Computed properties of Sn2Ge3Se3Te2 (R3m)

The starting structure is that of GeSe (Fm-3m), with 2/5 of the Se replaced by Te and 2/5 of the Ge replaced by Sn in one ordered arrangement.

VASP relaxed the cell in PBEsol, with PBE PAW potentials (Ge_d, Se, Sn_d, Te), a 500 eV cutoff, Gaussian smearing of 0.02 eV. A copy was also relaxed with the machine-learned potential PET-OMAD-S.

Computing times, on virtual CPUs of a shared server
Method | k-points | One run
PBEsol (VASP) | 7×7×7 | 4.7 min on 2 CPUs
HSE06 (VASP) | 4×4×4 | 6.4 min on 6 CPUs
PET-OMAD-S | n/a | under 1 s on 1 CPU
One run is the wall time to compute the 10-atom cell from scratch, at fixed geometry with those k-points, plus any analysis of its bands, orbitals and charges, which differs between methods.

Spin-orbit coupling is left out of the properties listed below, though the crystal holds Te.

The crystal is trigonal (R3m). Its primitive cell in fractional coordinates:
a, b, c = 4.127, 4.127, 17.381 Å; α, β, γ = 96.82°, 96.82°, 60°
Ge 0.8026 0.8026 0.4077
Ge 0.2038 0.2038 0.6114
Ge 0.5964 0.5964 0.7891
Se 0.6995 0.6995 0.0986
Se 0.1018 0.1018 0.3053
Se 0.8959 0.8959 0.6877
Sn 0.0026 0.0026 0.0078
Sn 0.4049 0.4049 0.2147
Te 0.4994 0.4994 0.4983
Te 0.2931 0.2931 0.8794

Ge has 3 Se at 2.72 to 2.96 and 3 Te at 2.85 to 3.08 Å.

Property | Method and value
Band gap (eV) | PBEsol gives 0.23
Formation energy (eV/atom) | PBEsol gives −0.254, PET-OMAD-S gives −0.256
Volume per atom (Å³) | PBEsol gives 25.39, PET-OMAD-S gives 25.36
Bulk modulus (GPa) | PET-OMAD-S gives 40
Shear modulus (GPa) | PET-OMAD-S gives 20
Debye temperature from elasticity (K) | PET-OMAD-S gives 202

The PBEsol gap is so narrow that the bands may be crossed or inverted. Local-orbital PBE in the program SIESTA disagrees on the volume per atom, giving 27.70 Å³. mBJ in the program VASP has no result, as it failed a test of convergence.

The polar vibrations of monochalcogenides of Ge, Sn or Pb are sensitive to the pseudopotential, the basis and, with a narrow gap or none, the k-mesh. Under one functional, two programs can differ on them by tens of cm⁻¹, and even on whether the cell is stable, so a difference between methods needn't come from the functional. At 0 K, local-orbital PBE in the program SIESTA finds no imaginary vibration at the zone centre.